Orthorhombic W3CoSi8 from first principles

This crystal was modelled from W3MoSi8 (Immm; itself made from WSi2 by substitution) by replacing Mo by Co.

Method
We optimised the atoms and lattice with plane-wave PBEsol in VASP, keeping the symmetry. For comparison we relaxed it with the machine-learned potential PET-OMat-S.

Computing times, on virtual CPUs of a shared server
Method | k-points | One run
PBEsol (VASP) | 8×8×8 | 3.2 min on 8 CPUs
PET-OMat-S | n/a | under 1 s on 1 CPU
One run is the wall time to compute the 12-atom cell from scratch, at fixed geometry with those k-points, plus any analysis of its bands, orbitals and charges, which differs between methods.

The density of states is a broadened average over interpolated bands, and can be 20% or more from the value at the Fermi level itself. The properties listed below are for a state with no moment on Co.

Structure
data_W3CoSi8
_symmetry_space_group_name_H-M 'Immm'
_symmetry_Int_Tables_number 71
_cell_length_a 4.51
_cell_length_b 7.722
_cell_length_c 8.995
_cell_angle_alpha 90
_cell_angle_beta 90
_cell_angle_gamma 90
loop_
_atom_site_label
_atom_site_fract_x
_atom_site_fract_y
_atom_site_fract_z
Si1 0 0.335 0.2559
Si2 0 0.1592 0
Si3 0 0.1705 0.5
Co1 0.5 0 0
W1 0 0 0.2534
W2 0 0.5 0

Properties
Formation energy (eV/atom): PBEsol gives −0.346, PET-OMat-S gives −0.216
Volume per atom (Å³): PBEsol gives 13.05, PET-OMat-S gives 13.39
Bulk modulus (GPa): PET-OMat-S gives 200
Density of states within 0.4 eV of E_F (states/eV per atom): PBEsol gives 0.29

It has no band gap in PBEsol, and the states at the Fermi level are mainly Co d and W d.

Stability
At 0 K, PET-OMat-S finds it unstable, with imaginary vibration at the zone centre (down to 58i cm⁻¹).